Crystal record: SnSiSe3 (R-3)

This crystal was built from SnGeO3 (R-3) by replacing O by Se, then replacing Ge by Si.

How was it computed?
Structure relaxed by PBEsol in our DFT code. Also run on that structure: the hybrid HSE06 (VASP). Relaxed separately: the machine-learned potential MACE-MPA-0 and r2SCAN (our DFT code).

Computing times, on virtual CPUs of a shared AMD EPYC server
Method | k-points | One run
PBEsol (our DFT code) | 6×6×6 | 63 s on 1 CPU
r2SCAN (our DFT code) | 6×6×6 | 56 s on 1 CPU
r2SCAN (GPAW) | 6×6×6 | not given
HSE06 (VASP) | 6×6×6 | not given
MACE-MPA-0 | n/a | under 1 s on 1 CPU
One run is the wall time to compute the 10-atom cell from scratch, at fixed geometry with those k-points, plus any analysis of its bands, orbitals and charges, which differs between methods. HSE06 (VASP) takes its exact exchange from every second k-point along each axis.

Where are the atoms?
The crystal is trigonal, R-3 (No. 148, hexagonal axes), with a = 6.454 Å, c = 20.173 Å. Its sites are Se 18f (0.0042, 0.3893, 0.0714); Si 6c (0, 0, 0.3308); Sn 6c (0, 0, 0.1343). Si has 6 Se at 2.45 to 2.48 Å; Sn has 6 Se at 2.80 to 3.27 Å.

What does the calculation predict?
Property | PBEsol | HSE06 | MACE-MPA-0 | r2SCAN
Band gap (eV) | 0.19 | 0.72 | n/a | 1.12
Formation energy (eV/atom) | −0.276 | n/a | −0.241 | −0.279
Volume per atom (Å³) | 24.26 | n/a | 24.94 | 27.08
Bulk modulus (GPa) | 42 | n/a | 52 | 23
Harmonic-mean electron mass (m_e) | n/a | n/a | n/a | 0.705
Harmonic-mean hole mass (m_e) | n/a | n/a | n/a | 0.64
Shear modulus (GPa) | 19 | n/a | 16 | 12
Debye temperature from elasticity (K) | 218 | n/a | 206 | 177

AM05 in the program VASP disagrees on the harmonic-mean electron mass, giving 0.212 m_e. The hybrid HISS in our DFT code has no result, as it relaxes the crystal to another structure.

What is known of its stability?
At 0 K, PBEsol finds no imaginary vibration at the zone centre.